Trigonal ScIn2Ga2N5 from first principles

The starting structure is that of InN (F-43m), with 2/5 of the In replaced by Ga and 1/5 of the In replaced by Sc in one ordered arrangement.

How was it computed?
The geometry is from HSE06 (VASP, 520 eV cutoff) under symmetry constraints. Values from r2SCAN (VASP), the machine-learned potential PET-OMat-S and PBEsol (Quantum ESPRESSO) follow a separate relaxation.

Computing times, on virtual CPUs of a shared AMD EPYC server
Method | k-points | One run
HSE06 (VASP) | 4×4×4 | not given
PBEsol (Quantum ESPRESSO) | 9×9×9 | 6.4 min on 8 CPUs
r2SCAN (VASP) | 9×9×9 | not given
PET-OMat-S | n/a | under 1 s on 1 CPU
One run is the wall time to compute the 10-atom cell from scratch, at fixed geometry with those k-points, plus any analysis of its bands, orbitals and charges, which differs between methods. Semilocal runs correct the energies, forces and stresses of HSE06 (VASP) for a coarse k-mesh, and a single run's time leaves them out.

The HSE06 k-mesh is coarse, which can put its gap about 0.1 eV off.

Where are the atoms?
The crystal is trigonal (R3m). Its primitive cell in extended XYZ format, in Å:
10
Lattice="1.6859 2.9201 0 -1.6859 2.9201 0 0 -1.9467 13.848" pbc="T T T"
N 0 3.893 11.749
N 0 1.947 9.2
N 0 0 6.401
N 0 3.893 3.425
N 0 1.947 0.438
Sc 0 0 8.488
Ga 0 3.893 13.69
Ga 0 1.947 11.139
In 0 3.893 5.566
In 0 1.947 2.608

Sc has 4 N at 2.07 to 2.09 Å; In has 4 N at 2.11 to 2.17 Å; Ga has 4 N at 1.94 to 2.04 Å.

What is known of its stability?
At 0 K, PET-OMat-S finds no imaginary vibration in a supercell of 40 atoms.

What does the calculation predict?
Band gap (eV): HSE06 gives 1.62, r2SCAN gives 0.90, PBEsol gives 0.61
Formation energy (eV/atom): HSE06 gives −0.503, r2SCAN gives −0.613, PET-OMat-S gives −0.459, PBEsol gives −0.534
Volume per atom (Å³): HSE06 gives 13.63, r2SCAN gives 13.73, PET-OMat-S gives 14.08, PBEsol gives 13.59
Bulk modulus (GPa): PET-OMat-S gives 135
Harmonic-mean electron mass (m_e): r2SCAN gives 0.170
Harmonic-mean hole mass (m_e): r2SCAN gives 0.45

In HSE06 the gap is direct; the valence edge is mainly N p.